Relaxed structures: Co2Si

In Co2Si at 6 GPa, every Si atom was replaced by Ge, Sn or Au. Each began in the structure of Co2Si, and the atoms and the lattice relaxed at 6 GPa within its symmetry.

Co2Si (P63/mmc), at 6 GPa, relaxed in PBEsol (VASP):
{"group": "P6_3/mmc", "cell": {"a": 3.821, "c": 4.785}, "sites": [["Co", "2a", 0, 0, 0], ["Co", "2c", "1/3", "2/3", 0.25], ["Si", "2d", "1/3", "2/3", 0.75]]}

Co2Ge (P63/mmc), at 6 GPa, relaxed in r2SCAN (VASP):
{"group": "P6_3/mmc", "cell": {"a": 3.927, "c": 4.893}, "sites": [["Co", "2a", 0, 0, 0], ["Co", "2c", "1/3", "2/3", 0.25], ["Ge", "2d", "1/3", "2/3", 0.75]]}

Co2Ge (P63/mmc), at 6 GPa, relaxed in PBEsol (VASP):
{"group": "P6_3/mmc", "cell": {"a": 3.919, "c": 4.882}, "sites": [["Co", "2a", 0, 0, 0], ["Co", "2c", "1/3", "2/3", 0.25], ["Ge", "2d", "1/3", "2/3", 0.75]]}

Co2Sn (P63/mmc), at 6 GPa, spin-polarized, relaxed in r2SCAN (VASP):
{"group": "P6_3/mmc", "cell": {"a": 4.26, "c": 5.069}, "sites": [["Co", "2a", 0, 0, 0], ["Co", "2c", "1/3", "2/3", 0.25], ["Sn", "2d", "1/3", "2/3", 0.75]]}

Co2Sn (P63/mmc), at 6 GPa, spin-polarized, relaxed in PBEsol (VASP):
{"group": "P6_3/mmc", "cell": {"a": 4.185, "c": 5.073}, "sites": [["Co", "2a", 0, 0, 0], ["Co", "2c", "1/3", "2/3", 0.25], ["Sn", "2d", "1/3", "2/3", 0.75]]}

Co2Au (P63/mmc), at 6 GPa, spin-polarized, relaxed in r2SCAN (VASP):
{"group": "P6_3/mmc", "cell": {"a": 4.225, "c": 5.124}, "sites": [["Au", "2d", "1/3", "2/3", 0.75], ["Co", "2a", 0, 0, 0], ["Co", "2c", "1/3", "2/3", 0.25]]}
